Relaxed structures: MgPdAuZn

Films of MgPdAuZn with (110) faces were cut to different thicknesses. Each has the bulk's composition, and bare surfaces. The in-plane lattice was held at the bulk's, and all atoms relaxed.

MgPdAuZn (F-43m), relaxed in PBEsol:
{"group": "F-43m", "cell": {"a": 6.252}, "sites": [["Au", "4d", 0.25, 0.25, 0.75], ["Mg", "4a", 0, 0, 0], ["Pd", "4c", 0.25, 0.25, 0.25], ["Zn", "4b", 0, 0, 0.5]]}

MgPdAuZn (F-43m), relaxed in r2SCAN+SOC:
{"group": "F-43m", "cell": {"a": 6.276}, "sites": [["Au", "4d", 0.25, 0.25, 0.75], ["Mg", "4a", 0, 0, 0], ["Pd", "4c", 0.25, 0.25, 0.25], ["Zn", "4b", 0, 0, 0.5]]}

The (110) surface of MgPdAuZn (F-43m), 6.6 Å film, relaxed in r2SCAN:
12
Lattice="6.2836 0 0 0 4.4432 0 0 0 17.4215" pbc="T T F"
Mg 3.157 2.222 6.307
Au 1.534 0 6.527
Zn 6.268 2.222 6.537
Pd 4.747 0 6.669
Mg 0.036 0 8.711
Zn 3.124 0 8.711
Pd 1.641 2.222 8.711
Au 4.633 2.222 8.711
Pd 4.747 0 10.752
Au 1.534 0 10.894
Zn 6.268 2.222 10.884
Mg 3.157 2.222 11.115

The (110) surface of MgPdAuZn (F-43m), 6.6 Å film, relaxed in PBEsol:
12
Lattice="6.2522 0 0 0 4.421 0 0 0 17.4215" pbc="T T F"
Mg 3.144 2.211 6.297
Au 1.523 0 6.538
Zn 6.237 2.211 6.55
Pd 4.723 0 6.682
Mg 0.038 0 8.711
Zn 3.103 0 8.711
Pd 1.641 2.211 8.711
Au 4.604 2.211 8.711
Pd 4.723 0 10.74
Au 1.523 0 10.884
Zn 6.237 2.211 10.872
Mg 3.144 2.211 11.125

The (110) surface of MgPdAuZn (F-43m), 6.6 Å film, relaxed in r2SCAN+SOC:
12
Lattice="6.2758 0 0 0 4.4377 0 0 0 17.4215" pbc="T T F"
Mg 3.15 2.219 6.303
Au 1.533 0 6.541
Zn 6.264 2.219 6.538
Pd 4.741 0 6.668
Mg 0.029 0 8.711
Zn 3.123 0 8.711
Pd 1.639 2.219 8.711
Au 4.627 2.219 8.711
Pd 4.741 0 10.754
Au 1.533 0 10.88
Zn 6.264 2.219 10.884
Mg 3.15 2.219 11.118

The (110) surface of MgPdAuZn (F-43m), 8.8 Å film, relaxed in r2SCAN:
16
Lattice="6.2836 0 0 0 4.4432 0 0 0 19.6323" pbc="T T F"
Mg 3.155 2.222 6.337
Au 1.513 0 6.544
Zn 6.27 2.222 6.505
Pd 4.763 0 6.673
Zn 3.13 0 8.711
Pd 1.595 2.222 8.721
Au 4.694 2.222 8.7
Mg 0.015 0 8.758
Au 1.552 0 10.932
Pd 4.736 0 10.911
Mg 3.157 2.222 10.875
Zn 6.272 2.222 10.921
Pd 1.621 2.222 12.959
Zn 3.128 0 13.127
Au 4.655 2.222 13.088
Mg 0.013 0 13.295

The (110) surface of MgPdAuZn (F-43m), 8.8 Å film, relaxed in PBEsol:
16
Lattice="6.2522 0 0 0 4.421 0 0 0 19.6323" pbc="T T F"
Mg 3.143 2.211 6.324
Zn 6.239 2.211 6.509
Au 1.502 0 6.574
Pd 4.742 0 6.694
Zn 3.114 0 8.729
Pd 1.588 2.211 8.706
Au 4.667 2.211 8.689
Mg 0.014 0 8.778
Au 1.541 0 10.943
Pd 4.715 0 10.926
Mg 3.14 2.211 10.854
Zn 6.24 2.211 10.903
Pd 1.616 2.211 12.938
Zn 3.113 0 13.123
Au 4.628 2.211 13.058
Mg 0.017 0 13.309

The (110) surface of MgPdAuZn (F-43m), 8.8 Å film, relaxed in r2SCAN+SOC:
16
Lattice="6.2758 0 0 0 4.4377 0 0 0 19.6323" pbc="T T F"
Mg 3.148 2.219 6.337
Zn 6.266 2.219 6.507
Au 1.51 0 6.559
Pd 4.76 0 6.674
Zn 3.126 0 8.711
Pd 1.592 2.219 8.721
Au 4.688 2.219 8.699
Mg 0.013 0 8.762
Au 1.55 0 10.933
Pd 4.73 0 10.911
Mg 3.151 2.219 10.87
Zn 6.264 2.219 10.921
Pd 1.622 2.219 12.958
Zn 3.128 0 13.125
Au 4.648 2.219 13.073
Mg 0.01 0 13.296

The (110) surface of MgPdAuZn (F-43m), 11.1 Å film, relaxed in r2SCAN:
20
Lattice="6.2836 0 0 0 4.4432 0 0 0 21.8431" pbc="T T F"
Mg 3.153 2.222 6.327
Au 1.512 0 6.535
Zn 6.267 2.222 6.501
Pd 4.77 0 6.647
Zn 3.133 0 8.673
Pd 1.595 2.222 8.742
Au 4.686 2.222 8.687
Mg 0.009 0 8.772
Au 1.615 0 10.922
Pd 4.685 0 10.922
Mg 3.163 2.222 10.922
Zn 6.266 2.222 10.922
Mg 0.009 0 13.071
Pd 1.595 2.222 13.101
Zn 3.133 0 13.17
Au 4.686 2.222 13.156
Pd 4.77 0 15.196
Au 1.512 0 15.308
Zn 6.267 2.222 15.342
Mg 3.153 2.222 15.516

The (110) surface of MgPdAuZn (F-43m), 11.1 Å film, relaxed in PBEsol:
20
Lattice="6.2522 0 0 0 4.421 0 0 0 21.8431" pbc="T T F"
Mg 3.14 2.211 6.325
Zn 6.237 2.211 6.517
Au 1.499 0 6.565
Pd 4.75 0 6.673
Zn 3.116 0 8.688
Pd 1.591 2.211 8.739
Au 4.657 2.211 8.691
Mg 0.008 0 8.789
Au 1.607 0 10.922
Pd 4.659 0 10.922
Mg 3.145 2.211 10.922
Zn 6.237 2.211 10.922
Mg 0.008 0 13.054
Pd 1.591 2.211 13.104
Zn 3.116 0 13.155
Au 4.657 2.211 13.152
Pd 4.75 0 15.17
Au 1.499 0 15.278
Zn 6.237 2.211 15.326
Mg 3.14 2.211 15.518

The (110) surface of MgPdAuZn (F-43m), 11.1 Å film, relaxed in r2SCAN+SOC:
20
Lattice="6.2758 0 0 0 4.4377 0 0 0 21.8431" pbc="T T F"
Mg 3.144 2.219 6.329
Zn 6.266 2.219 6.506
Au 1.51 0 6.554
Pd 4.768 0 6.652
Zn 3.13 0 8.677
Pd 1.593 2.219 8.746
Au 4.679 2.219 8.685
Mg 0.006 0 8.778
Au 1.612 0 10.922
Pd 4.676 0 10.922
Mg 3.161 2.219 10.922
Zn 6.256 2.219 10.922
Mg 0.006 0 13.065
Pd 1.593 2.219 13.097
Zn 3.13 0 13.166
Au 4.679 2.219 13.159
Pd 4.768 0 15.191
Au 1.51 0 15.289
Zn 6.266 2.219 15.337
Mg 3.144 2.219 15.514

The (110) surface of MgPdAuZn (F-43m), 13.3 Å film, relaxed in r2SCAN:
24
Lattice="6.2836 0 0 0 4.4432 0 0 0 24.0538" pbc="T T F"
Mg 3.154 2.222 6.324
Au 1.507 0 6.53
Zn 6.263 2.222 6.503
Pd 4.769 0 6.643
Zn 3.135 0 8.673
Pd 1.608 2.222 8.714
Au 4.674 2.222 8.7
Mg 0.007 0 8.756
Au 1.599 0 10.908
Pd 4.696 0 10.908
Zn 0 2.222 10.902
Mg 3.148 2.222 10.951
Mg 0.006 0 13.103
Pd 1.555 2.222 13.146
Au 4.74 2.222 13.146
Zn 3.142 0 13.152
Pd 4.75 0 15.339
Mg 3.148 2.222 15.298
Au 1.532 0 15.354
Zn 6.277 2.222 15.381
Pd 1.627 2.222 17.411
Au 4.649 2.222 17.524
Zn 3.122 0 17.551
Mg 0.012 0 17.729

The (110) surface of MgPdAuZn (F-43m), 13.3 Å film, relaxed in PBEsol:
24
Lattice="6.2522 0 0 0 4.421 0 0 0 24.0538" pbc="T T F"
Mg 3.142 2.211 6.322
Zn 6.233 2.211 6.522
Au 1.496 0 6.569
Pd 4.748 0 6.676
Zn 3.117 0 8.699
Pd 1.604 2.211 8.714
Au 4.647 2.211 8.703
Mg 0.008 0 8.784
Au 1.591 0 10.925
Pd 4.671 0 10.921
Zn 0.001 2.211 10.897
Mg 3.131 2.211 10.946
Mg 0.005 0 13.108
Pd 1.545 2.211 13.133
Au 4.717 2.211 13.129
Zn 3.127 0 13.157
Pd 4.73 0 15.34
Mg 3.134 2.211 15.27
Au 1.521 0 15.351
Zn 6.243 2.211 15.354
Pd 1.621 2.211 17.378
Zn 3.107 0 17.532
Au 4.622 2.211 17.485
Mg 0.016 0 17.732

The (110) surface of MgPdAuZn (F-43m), 13.3 Å film, relaxed in r2SCAN+SOC:
24
Lattice="6.2758 0 0 0 4.4377 0 0 0 24.0538" pbc="T T F"
Mg 3.145 2.219 6.326
Au 1.504 0 6.548
Zn 6.262 2.219 6.506
Pd 4.766 0 6.648
Zn 3.131 0 8.679
Pd 1.607 2.219 8.718
Au 4.668 2.219 8.699
Mg 0.004 0 8.764
Au 1.596 0 10.911
Pd 4.69 0 10.912
Mg 3.145 2.219 10.95
Zn 6.275 2.219 10.902
Mg 0.007 0 13.104
Pd 1.552 2.219 13.142
Au 4.734 2.219 13.143
Zn 3.137 0 13.152
Pd 4.745 0 15.336
Mg 3.142 2.219 15.289
Au 1.53 0 15.355
Zn 6.269 2.219 15.375
Pd 1.628 2.219 17.405
Zn 3.124 0 17.548
Au 4.642 2.219 17.506
Mg 0.007 0 17.728
